Pt4Cu3Al3 (P3m1)

The starting structure is that of Pt2Al3 (P-3m1), with 1/2 of the Al replaced by Cu in one ordered arrangement.

r2SCAN: meta-GGA DFT (our DFT code), gave the structure
HSE06: hybrid DFT (our DFT code), at the r2SCAN geometry
PBEsol: plane-wave DFT (our DFT code), relaxed for itself
PET-OMat-S: machine-learned potential, relaxed for itself

Computing times, on virtual CPUs of a shared AMD EPYC server
Method | k-points | One run
r2SCAN (our DFT code) | 8×8×3 | 74 s on 1 CPU
r2SCAN (VASP) | 8×8×3 | not given
PBEsol (our DFT code) | 8×8×3 | 42 s on 1 CPU
r2SCAN+SOC (our DFT code) | 8×8×3 | 2.1 min on 1 CPU
HSE06 (our DFT code) | 8×8×3 | 1.8 min on 6 CPUs
HSEsol (our DFT code) | 8×8×3 | 78 s on 6 CPUs
PET-OMat-S | n/a | under 1 s on 1 CPU
One run is the wall time to compute the 10-atom cell from scratch, at fixed geometry with those k-points, plus any analysis of its bands, orbitals and charges, which differs between methods.

HSE06 tends to make a metal's bands too wide and its moments too large, so a GGA is often nearer to measurement. The density of states is a broadened average over interpolated bands, and can be 20% or more from the value at the Fermi level itself.

The crystal is trigonal (P3m1). Its primitive cell in extended XYZ format, in Å:
10
Lattice="4.1656 0 0 -2.0828 3.6076 0 0 0 10.2507" pbc="T T T"
Al 2.083 1.203 1.804
Al 0 2.405 8.501
Al 2.083 1.203 6.886
Cu 0 0 0.044
Cu 0 2.405 3.377
Cu 0 0 4.999
Pt 0 2.405 0.885
Pt 2.083 1.203 4.26
Pt 0 2.405 6.016
Pt 2.083 1.203 9.356

At 0 K, PBEsol finds no imaginary vibration at the zone centre.

Property | r2SCAN | HSE06 | PBEsol | PET-OMat-S
Formation energy (eV/atom) | −0.582 | n/a | −0.504 | −0.526
Volume per atom (Å³) | 15.40 | n/a | 15.26 | 15.83
Bulk modulus (GPa) | n/a | n/a | 169 | 148
Density of states at E_F (states/eV per atom) | 0.36 | 0.29 | 0.38 | n/a
Highest phonon at Γ (cm⁻¹) | n/a | n/a | 360 | 339

It has no band gap in r2SCAN. It has none in HSE06 or HSEsol either. The force field EAM has no result, as it relaxes the crystal to another structure.